Computed properties of B3Ta3N8 (Pm)

B3Ta3N8 was derived from B3V3N8 (Pm; itself made from Si3N4 by substitution) by replacing V by Ta.

Method
Structure relaxed by PBE in the program VASP. Relaxed separately: the machine-learned potential PET-OMat-S+D3(BJ).

Computing times, on virtual CPUs of a shared server
Method | k-points | One run
PBE (VASP) | 4×10×4 | 6 min on 1 CPU
PET-OMat-S+D3(BJ) | n/a | under 1 s on 1 CPU
One run is the wall time to compute the 14-atom cell from scratch, at fixed geometry with those k-points, plus any analysis of its bands, orbitals and charges, which differs between methods.

A machine-learned potential finds that this structure, once disturbed, distorts and gains at least 197 meV per atom. In PBE, the conduction edge lies off the points of symmetry and was only roughly located, which at times puts the electron mass 10% or more off.

Properties
Method | Band gap (eV) | Formation energy (eV/atom) | Volume per atom (Å³) | Harmonic-mean electron mass (m_e)
PBE | 0.87 | −0.498 | 11.34 | 1.179
PET-OMat-S+D3(BJ) | n/a | −0.589 | 11.08 | n/a

In PBE the gap is indirect; the valence edge is mainly N p; the conduction edge is mainly Ta d. In GPAW, PBE gives a formation energy of −0.456 eV/atom.

Stability
At 0 K, PET-OMat-S+D3(BJ) finds it unstable, with imaginary vibration at the zone centre (down to 135i cm⁻¹).

Structure
data_B3Ta3N8
_symmetry_space_group_name_H-M 'Pm'
_symmetry_Int_Tables_number 6
_cell_length_a 7.059
_cell_length_b 3.002
_cell_length_c 8.256
_cell_angle_alpha 90
_cell_angle_beta 114.85
_cell_angle_gamma 90
loop_
_atom_site_label
_atom_site_fract_x
_atom_site_fract_y
_atom_site_fract_z
B1 0.3513 0.5 0.2289
B2 0.0701 0 0.2885
B3 0.7131 0.5 0.1883
N1 0.4236 0 0.701
N2 0.5956 0.5 0.31
N3 0.0376 0 0.6323
N4 0.28 0.5 0.0136
N5 0.7994 0.5 0.7551
N6 0.2553 0 0.264
N7 0.9597 0.5 0.2963
N8 0.6506 0 0.0696
Ta1 0.3038 0 0.876
Ta2 0.8569 0.5 0.5291
Ta3 0.7031 0 0.8472